Relaxed structures: W3MoSi8

In W3MoSi8, one Si atom in 24 (next to 1 Mo, 5 Si and 4 W) was replaced by Al, Ga or As. All runs used one cell of 36 atoms, in which the atoms and the lattice relaxed.

Al substituting for Si (next to 1 Mo, 5 Si and 4 W) in W3MoSi8 (Cmmm), 1 in 24, relaxed in PBE:
36
Lattice="0 -7.9031 0.0001 -6.8438 -3.9515 0.0001 0 0.0001 -9.1223" pbc="T T T"
Si -6.828 -6.6 -9.109
Si -2.297 -6.6 -9.109
Si -4.563 -5.25 -9.119
Al -4.563 -6.57 -6.852
Si -6.841 -10.542 -6.846
Si -4.563 -9.175 -6.845
W -2.245 -7.927 -6.845
Si -6.841 -5.255 -6.846
Si -2.284 -5.255 -6.846
W -0.037 -3.975 -6.845
W -4.563 -3.907 -6.845
Si -2.284 -2.639 -6.847
W -0.002 -7.903 -4.552
Si -6.829 -6.597 -4.574
Si -2.296 -6.597 -4.574
Si -4.563 -5.257 -4.567
Si -0.003 -5.269 -4.557
W -2.279 -3.951 -4.552
Si -4.563 -2.638 -4.56
Si -2.278 -1.317 -4.557
W -4.563 -7.925 -4.525
Si -4.563 -9.215 -2.275
W -2.276 -7.902 -2.277
Si -4.563 -6.592 -2.275
Si -0.003 -6.596 -2.275
Si -2.279 -5.264 -2.275
W -4.563 -3.956 -2.277
W -0.005 -3.951 -2.277
Si -2.279 -2.645 -2.275
Si -0.002 -1.313 -2.275
Si -2.277 -9.217 -0.003
Mo -4.563 -7.925 -0.035
Mo -0.002 -7.902 -0.009
Si -0.004 -5.265 -0.003
Mo -2.28 -3.95 -0.009
Si -4.563 -2.639 -0.001

Ga substituting for Si (next to 1 Mo, 5 Si and 4 W) in W3MoSi8 (Cmmm), 1 in 24, relaxed in PBE:
36
Lattice="0 -7.9044 0.0004 -6.8464 -3.9522 0.0002 0 0.0004 -9.1257" pbc="T T T"
Si -6.834 -6.601 -9.115
Si -2.294 -6.601 -9.115
Ga -4.564 -6.568 -6.851
Si -6.843 -10.544 -6.849
Si -4.564 -9.188 -6.847
W -2.245 -7.926 -6.847
Si -2.276 -5.255 -6.849
W -0.037 -3.974 -6.847
W -4.564 -3.902 -6.847
Si -2.285 -2.639 -6.849
Si -0.006 -1.302 -6.849
Si -6.834 -6.598 -4.574
Si -2.294 -6.598 -4.574
Si -4.564 -5.256 -4.558
Si -0.003 -5.268 -4.56
W -2.282 -3.954 -4.556
Si -4.564 -2.637 -4.563
Si -2.279 -1.315 -4.56
W 0 -0.001 -4.556
W -4.564 -7.925 -4.523
Si -4.564 -9.218 -2.275
W -2.276 -7.905 -2.278
Si -4.564 -6.596 -2.275
Si -0.001 -6.598 -2.276
Si -2.28 -5.264 -2.276
W -4.564 -3.954 -2.278
W -0.006 -3.953 -2.278
Si -2.281 -2.646 -2.276
Si -0.002 -1.312 -2.276
Si -2.279 -9.216 -0.002
Mo -4.564 -7.926 -0.039
Si -4.564 -5.25 -0.005
Si -0.003 -5.264 -0.002
Mo -2.282 -3.953 -0.007
Si -4.564 -2.638 0.001
Mo 0 -0.001 -0.008

As substituting for Si (next to 1 Mo, 5 Si and 4 W) in W3MoSi8 (Cmmm), 1 in 24, relaxed in PBE:
36
Lattice="0 -7.8857 0.0008 -6.8595 -3.9429 0.0004 0 0.0009 -9.148" pbc="T T T"
Si -4.573 -2.638 -9.146
Si -6.857 -10.528 -6.865
Si -4.573 -9.244 -6.863
W -6.856 -7.885 -6.864
W -2.29 -7.885 -6.864
As -4.573 -6.579 -6.866
Si -2.239 -5.227 -6.866
W -4.573 -3.934 -6.864
Si -2.289 -2.642 -6.866
Si -0.047 -1.284 -6.866
Si -2.286 -9.192 -4.569
W -4.573 -7.885 -4.568
Si -2.281 -6.581 -4.565
Si 0 -5.249 -4.569
W -2.287 -3.946 -4.575
Si -4.573 -2.636 -4.575
Si -0.005 -2.638 -4.566
W 0 -0.003 -4.576
Si -4.573 -5.227 -4.521
Si -4.573 -9.192 -2.28
W -2.286 -7.889 -2.283
Si -4.573 -6.59 -2.281
Si 0 -6.585 -2.282
Si -2.283 -5.243 -2.282
W -4.573 -3.937 -2.284
W 0 -3.946 -2.283
Si -2.287 -2.642 -2.282
Si -0.003 -1.3 -2.282
Si -2.287 -9.189 -0.003
Mo -4.573 -7.886 -0.005
Si -2.28 -6.584 -0.008
Si -4.573 -5.223 -0.05
Si 0.001 -5.246 -0.004
Mo -2.286 -3.946 0.001
Si -0.007 -2.641 -0.008
Mo -0.001 -0.004 0.001
